Ca2ZrSnN4 (P2/m)

The starting structure is a calculated one from the Alexandria database (agm004820383).

We optimised the atoms and lattice with plane-wave HSE06 in our DFT code, keeping the symmetry. We then ran TASK (VASP) on the result. For comparison we relaxed it with r2SCAN (our DFT code) and the machine-learned potential MACE-MPA-0.

Computing times, on virtual CPUs of a shared AMD EPYC server
Method | k-points | One run
HSE06 (our DFT code) | 4×7×4 | 38 s on 2 CPUs
r2SCAN (our DFT code) | 4×7×4 | 27 s on 1 CPU
TASK (VASP) | 4×7×4 | not given
GLLB-SC (GPAW) | 4×7×4 | not given
HSE12s (our DFT code) | 3×5×3 | 36 s on 1 CPU
MACE-MPA-0 | n/a | under 1 s on 1 CPU
One run is the wall time to compute the 8-atom cell from scratch, at fixed geometry with those k-points, plus any analysis of its bands, orbitals and charges, which differs between methods. Semilocal runs correct the energies, forces and stresses of HSE12s (our DFT code) for a coarse k-mesh, and a single run's time leaves them out.

TASK is a meta-GGA for band gaps, whose exchange depends strongly on the kinetic energy density, with LDA correlation.

Band gap (eV): HSE06 gives 2.17, r2SCAN gives 1.47, TASK gives 1.99
Formation energy (eV/atom): HSE06 gives −0.961, r2SCAN gives −1.137, MACE-MPA-0 gives −0.961
Volume per atom (Å³): HSE06 gives 13.12, r2SCAN gives 13.23, MACE-MPA-0 gives 13.47
Bulk modulus (GPa): MACE-MPA-0 gives 149
Harmonic-mean electron mass (m_e): r2SCAN gives 0.419, TASK gives 0.424
Harmonic-mean hole mass (m_e): r2SCAN gives 0.43, TASK gives 0.47
Shear modulus (GPa): MACE-MPA-0 gives 98
Debye temperature from elasticity (K): MACE-MPA-0 gives 593
Highest TO phonon at Γ (cm⁻¹): HSE06 gives 635, r2SCAN gives 623, MACE-MPA-0 gives 565

In HSE06 the gap is indirect. GLLB-SC in the program GPAW disagrees on the band gap, giving 2.78 eV. Local-orbital PBEsol in the program SIESTA disagrees on the band gap, giving 0.87 eV.

At 0 K, HSE06 finds no imaginary vibration at the zone centre.

Monoclinic, P2/m (No. 10), with a = 5.731 Å, b = 3.283 Å, c = 5.928 Å, β = 109.7°
N 2m (0.231, 0, 0.720), 2n (0.264, 1/2, 0.286)
Ca 1a (0, 0, 0), 1e (1/2, 1/2, 0)
Zr 1f (0, 1/2, 1/2)
Sn 1g (1/2, 0, 1/2)

Ca has 6 N at 2.45 to 2.50 Å; Zr has 6 N at 2.23 to 2.28 Å; Sn has 6 N at 2.23 to 2.33 Å.